Zr4CuAuSe8 (F-43m)

Zr4CuAuSe8 was modelled from Zr2CuSe4 (Fd-3m; itself made from Zr2CuS4 by substitution) by replacing 50% of the Cu by Au in an ordered pattern.

Method
VASP relaxed the cell in PBEsol, with PBE PAW potentials (Cu, Se, Zr_sv, Au), a 500 eV cutoff, Gaussian smearing of 0.1 eV. A copy was also relaxed with the machine-learned potential MACE-MPA-0.

Computing times, on virtual CPUs of a shared server
Method | k-points | One run
PBEsol (VASP) | 5×5×5 | not given
r2SCAN (GPAW) | 5×5×5 | 14 min on 8 CPUs
MACE-MPA-0 | n/a | under 1 s on 1 CPU
One run is the wall time to compute the 14-atom cell from scratch, at fixed geometry with those k-points, plus any analysis of its bands, orbitals and charges, which differs between methods.

The density of states is a broadened average over interpolated bands, and can be 20% or more from the value at the Fermi level itself. The orbitals' densities at the program's own Fermi level add up to more than the PBEsol density of states. Two such values in three are over 10% too low, and some by half.

Structure
{"space_group": "F-43m (No. 216)", "abc_angstrom": [10.927, 10.927, 10.927], "angles": [90, 90, 90], "sites": [["Au", "4b", 0, 0, 0.5], ["Cu", "4c", 0.25, 0.25, 0.25], ["Se", "16e", 0.1318, 0.1318, 0.6318], ["Se", "16e", 0.1245, 0.1245, 0.1245], ["Zr", "16e", 0.1227, 0.1227, 0.8773]]}

Properties
Property | Method and value
Formation energy (eV/atom) | PBEsol gives −1.060, MACE-MPA-0 gives −1.072
Volume per atom (Å³) | PBEsol gives 23.30, MACE-MPA-0 gives 24.54
Bulk modulus (GPa) | MACE-MPA-0 gives 69
Density of states within 0.4 eV of E_F (states/eV per atom) | PBEsol gives 0.39

It has no band gap in PBEsol, and the states at the Fermi level are mainly Zr d. The tight-binding model GFN1-xTB disagrees on the density of states within 0.4 eV of E_F, giving 0.87 states/eV per atom.

Stability
At 0 K, MACE-MPA-0 finds no imaginary vibration at the zone centre. Its PBEsol energy of mixing from Zr2CuSe4 and Zr2AuSe4 in the Fd-3m structure is +5 meV/atom.